Tetragonal BeZnS2 from first principles

This crystal was built from BeZnO2 (I-42d) by replacing O by S.

How was it computed?
Structure relaxed by PBE in the program VASP. Also run on that structure: the hybrid PBE0@PBE (GPAW) and TASK (GPAW). Relaxed separately: the machine-learned potential SevenNet-0.

Computing times, on virtual CPUs of a shared server
Method | k-points | One run
PBE (VASP) | 6×6×6 | not given
TASK (GPAW) | 6×6×6 | 4.8 min on 2 CPUs
PBE0@PBE (GPAW) | 4×4×4 | 4.3 min on 4 CPUs
SevenNet-0 | n/a | under 1 s on 1 CPU
One run is the wall time to compute the 8-atom cell from scratch, at fixed geometry with those k-points, plus any analysis of its bands, orbitals and charges, which differs between methods.

The formation energy's elemental references include the S8 molecule.

Where are the atoms?
The crystal is tetragonal, I-42d (No. 122), with a = 5.185 Å, c = 10.178 Å. Its sites are Be 4a (0, 0, 0); S 8d (1/4, 0.287, 0.3750); Zn 4b (0, 0, 1/2). Be has 4 S at 2.13 Å; Zn has 4 S at 2.35 Å.

What does the calculation predict?
Property | Method and value
Band gap (eV) | PBE gives 3.22, PBE0@PBE gives 4.88, TASK gives 4.42
Formation energy (eV/atom) | PBE gives −0.917, SevenNet-0 gives −0.937
Volume per atom (Å³) | PBE gives 17.10, SevenNet-0 gives 17.12
Mean static permittivity | PBE gives 8.6
Bulk modulus (GPa) | PBE gives 80, SevenNet-0 gives 76
Harmonic-mean electron mass (m_e) | PBE gives 0.404, TASK gives 0.392
Harmonic-mean hole mass (m_e) | PBE gives 0.46, TASK gives 0.49
Mean electronic permittivity | PBE gives 5.62
Shear modulus (GPa) | PBE gives 47, SevenNet-0 gives 38
Debye temperature from elasticity (K) | PBE gives 479, SevenNet-0 gives 435
Highest TO phonon at Γ (cm⁻¹) | PBE gives 545, SevenNet-0 gives 526

In PBE the gap is direct; the valence edge is mainly S p; the conduction edge is mainly Zn p, Be p and S s.

What is known of its stability?
At 0 K, PBE finds no imaginary vibration at the zone centre.